Relaxed structures: Sn3F8

In Sn3F8, every F atom was replaced by Cl or Br. Each began in the structure of Sn3F8, and the atoms and the lattice relaxed within its symmetry.

Sn3F8 (P21/c), relaxed in r2SCAN+rVV10 (our DFT code):
{"group": "P2_1/c", "cell": {"a": 5.045, "b": 5.277, "c": 13.369, "beta": 112.05}, "sites": [["F", "4e", 0.0862, 0.6113, 0.2531], ["F", "4e", 0.1114, 0.6813, 0.9457], ["F", "4e", 0.2696, 0.1917, 0.9551], ["F", "4e", 0.305, 0.5409, 0.6441], ["Sn", "2a", 0, 0, 0], ["Sn", "4e", 0.3163, 0.55, 0.8326]]}

Sn3F8 (P21/c), relaxed in rVV10 (our DFT code):
{"group": "P2_1/c", "cell": {"a": 5.15, "b": 5.359, "c": 13.393, "beta": 111.12}, "sites": [["F", "4e", 0.0139, 0.0378, 0.8519], ["F", "4e", 0.2183, 0.1811, 0.5503], ["F", "4e", 0.3542, 0.6948, 0.5398], ["F", "4e", 0.4125, 0.6059, 0.2546], ["Sn", "2a", 0, 0, 0], ["Sn", "4e", 0.3497, 0.548, 0.8341]]}

Sn3F8 (P21/c), relaxed in LDA (SIESTA):
{"group": "P2_1/c", "cell": {"a": 4.916, "b": 5.149, "c": 12.983, "beta": 109.99}, "sites": [["F", "4e", 0.0249, 0.0481, 0.8506], ["F", "4e", 0.2091, 0.1675, 0.5535], ["F", "4e", 0.3708, 0.6941, 0.538], ["F", "4e", 0.4112, 0.5972, 0.2569], ["Sn", "2a", 0, 0, 0], ["Sn", "4e", 0.3344, 0.5448, 0.836]]}

Sn3Cl8 (P21/c), relaxed in r2SCAN+rVV10 (our DFT code):
{"group": "P2_1/c", "cell": {"a": 7.003, "b": 6.499, "c": 14.018, "beta": 111.64}, "sites": [["Cl", "4e", 0.0981, 0.5777, 0.6874], ["Cl", "4e", 0.1667, 0.6841, 0.9798], ["Cl", "4e", 0.3182, 0.1799, 0.0236], ["Cl", "4e", 0.3557, 0.0706, 0.7577], ["Sn", "2a", 0, 0, 0], ["Sn", "4e", 0.4313, 0.062, 0.3456]]}

Sn3Cl8 (P21/c), relaxed in rVV10 (our DFT code):
{"group": "P2_1/c", "cell": {"a": 6.964, "b": 6.53, "c": 14.236, "beta": 111.32}, "sites": [["Cl", "4e", 0.0936, 0.5866, 0.6856], ["Cl", "4e", 0.1701, 0.6793, 0.9775], ["Cl", "4e", 0.3286, 0.1811, 0.0259], ["Cl", "4e", 0.3461, 0.0643, 0.7559], ["Sn", "2a", 0, 0, 0], ["Sn", "4e", 0.4277, 0.0663, 0.3455]]}

Sn3Br8 (P21/c), relaxed in r2SCAN+rVV10 (our DFT code):
{"group": "P2_1/c", "cell": {"a": 7.489, "b": 6.88, "c": 14.481, "beta": 111.86}, "sites": [["Br", "4e", 0.1066, 0.582, 0.6947], ["Br", "4e", 0.1648, 0.6818, 0.9754], ["Br", "4e", 0.3167, 0.185, 0.0186], ["Br", "4e", 0.3511, 0.0715, 0.7612], ["Sn", "2a", 0, 0, 0], ["Sn", "4e", 0.4459, 0.0579, 0.3478]]}

Sn3Br8 (P21/c), relaxed in rVV10 (our DFT code):
{"group": "P2_1/c", "cell": {"a": 7.483, "b": 6.923, "c": 14.721, "beta": 111.81}, "sites": [["Br", "4e", 0.1037, 0.5921, 0.6935], ["Br", "4e", 0.1663, 0.6753, 0.9723], ["Br", "4e", 0.3288, 0.1855, 0.0209], ["Br", "4e", 0.3407, 0.0676, 0.7593], ["Sn", "2a", 0, 0, 0], ["Sn", "4e", 0.4459, 0.0597, 0.3481]]}

Sn3Br8 (P21/c), relaxed in LDA (SIESTA):
{"group": "P2_1/c", "cell": {"a": 7.234, "b": 6.702, "c": 14.234, "beta": 112.14}, "sites": [["Br", "4e", 0.1066, 0.6055, 0.6936], ["Br", "4e", 0.1612, 0.6667, 0.9666], ["Br", "4e", 0.3311, 0.0713, 0.7567], ["Br", "4e", 0.3409, 0.1791, 0.0231], ["Sn", "2a", 0, 0, 0], ["Sn", "4e", 0.4531, 0.0575, 0.3532]]}
